Relaxed structures: PbSn4S5

Biaxial strain was applied to PbSn4S5 in the (001) plane. Positive strain is tensile. The atoms and the rest of the lattice relaxed, so that the only stress is the imposed one.

PbSn4S5 (I4/mmm), unstable to distortion according to a learned potential, relaxed in r2SCAN (VASP):
{"group": "I4/mmm", "cell": {"a": 4.125, "c": 29.193}, "sites": [["Pb", "2a", 0, 0, 0], ["S", "2b", 0, 0, 0.5], ["S", "4e", 0, 0, 0.1028], ["S", "4e", 0, 0, 0.3018], ["Sn", "4e", 0, 0, 0.1993], ["Sn", "4e", 0, 0, 0.3986]]}

PbSn4S5 (I4/mmm), -1.5% biaxial strain in the (001) plane, relaxed in PBEsol (VASP):
{"group": "I4/mmm", "cell": {"a": 4.024, "c": 28.98}, "sites": [["Pb", "2a", 0, 0, 0], ["S", "2b", 0, 0, 0.5], ["S", "4e", 0, 0, 0.1025], ["S", "4e", 0, 0, 0.3009], ["Sn", "4e", 0, 0, 0.2002], ["Sn", "4e", 0, 0, 0.3991]]}

PbSn4S5 (I4/mmm), -1.5% biaxial strain in the (001) plane, relaxed in r2SCAN (VASP):
{"group": "I4/mmm", "cell": {"a": 4.063, "c": 29.304}, "sites": [["Pb", "2a", 0, 0, 0], ["S", "2b", 0, 0, 0.5], ["S", "4e", 0, 0, 0.103], ["S", "4e", 0, 0, 0.3022], ["Sn", "4e", 0, 0, 0.1993], ["Sn", "4e", 0, 0, 0.3986]]}

PbSn4S5 (I4/mmm), -0.75% biaxial strain in the (001) plane, relaxed in PBEsol (VASP):
{"group": "I4/mmm", "cell": {"a": 4.055, "c": 28.935}, "sites": [["Pb", "2a", 0, 0, 0], ["S", "2b", 0, 0, 0.5], ["S", "4e", 0, 0, 0.1024], ["S", "4e", 0, 0, 0.3009], ["Sn", "4e", 0, 0, 0.2001], ["Sn", "4e", 0, 0, 0.3991]]}

PbSn4S5 (I4/mmm), -0.75% biaxial strain in the (001) plane, relaxed in r2SCAN (VASP):
{"group": "I4/mmm", "cell": {"a": 4.094, "c": 29.247}, "sites": [["Pb", "2a", 0, 0, 0], ["S", "2b", 0, 0, 0.5], ["S", "4e", 0, 0, 0.1029], ["S", "4e", 0, 0, 0.302], ["Sn", "4e", 0, 0, 0.1993], ["Sn", "4e", 0, 0, 0.3986]]}

PbSn4S5 (I4/mmm), +0.75% biaxial strain in the (001) plane, relaxed in PBEsol (VASP):
{"group": "I4/mmm", "cell": {"a": 4.116, "c": 28.847}, "sites": [["Pb", "2a", 0, 0, 0], ["S", "2b", 0, 0, 0.5], ["S", "4e", 0, 0, 0.1023], ["S", "4e", 0, 0, 0.3007], ["Sn", "4e", 0, 0, 0.2001], ["Sn", "4e", 0, 0, 0.399]]}

PbSn4S5 (I4/mmm), +0.75% biaxial strain in the (001) plane, relaxed in r2SCAN (VASP):
{"group": "I4/mmm", "cell": {"a": 4.156, "c": 29.143}, "sites": [["Pb", "2a", 0, 0, 0], ["S", "2b", 0, 0, 0.5], ["S", "4e", 0, 0, 0.1028], ["S", "4e", 0, 0, 0.3017], ["Sn", "4e", 0, 0, 0.1993], ["Sn", "4e", 0, 0, 0.3986]]}

PbSn4S5 (I4/mmm), +1.5% biaxial strain in the (001) plane, relaxed in PBEsol (VASP):
{"group": "I4/mmm", "cell": {"a": 4.146, "c": 28.804}, "sites": [["Pb", "2a", 0, 0, 0], ["S", "2b", 0, 0, 0.5], ["S", "4e", 0, 0, 0.1023], ["S", "4e", 0, 0, 0.3007], ["Sn", "4e", 0, 0, 0.2001], ["Sn", "4e", 0, 0, 0.399]]}

PbSn4S5 (I4/mmm), +1.5% biaxial strain in the (001) plane, relaxed in r2SCAN (VASP):
{"group": "I4/mmm", "cell": {"a": 4.187, "c": 29.093}, "sites": [["Pb", "2a", 0, 0, 0], ["S", "2b", 0, 0, 0.5], ["S", "4e", 0, 0, 0.1027], ["S", "4e", 0, 0, 0.3016], ["Sn", "4e", 0, 0, 0.1993], ["Sn", "4e", 0, 0, 0.3985]]}

PbSn4S5 (I4/mmm), +1.5% biaxial strain in the (001) plane, other dimensions held, relaxed in PBEsol (VASP):
{"group": "I4/mmm", "cell": {"a": 4.146, "c": 28.891}, "sites": [["Pb", "2a", 0, 0, 0], ["S", "2b", 0, 0, 0.5], ["S", "4e", 0, 0, 0.1023], ["S", "4e", 0, 0, 0.3007], ["Sn", "4e", 0, 0, 0.2], ["Sn", "4e", 0, 0, 0.399]]}

PbSn4S5 (I4/mmm), +1.5% biaxial strain in the (001) plane, other dimensions held, relaxed in r2SCAN (VASP):
{"group": "I4/mmm", "cell": {"a": 4.187, "c": 29.197}, "sites": [["Pb", "2a", 0, 0, 0], ["S", "2b", 0, 0, 0.5], ["S", "4e", 0, 0, 0.1028], ["S", "4e", 0, 0, 0.3019], ["Sn", "4e", 0, 0, 0.1991], ["Sn", "4e", 0, 0, 0.3984]]}
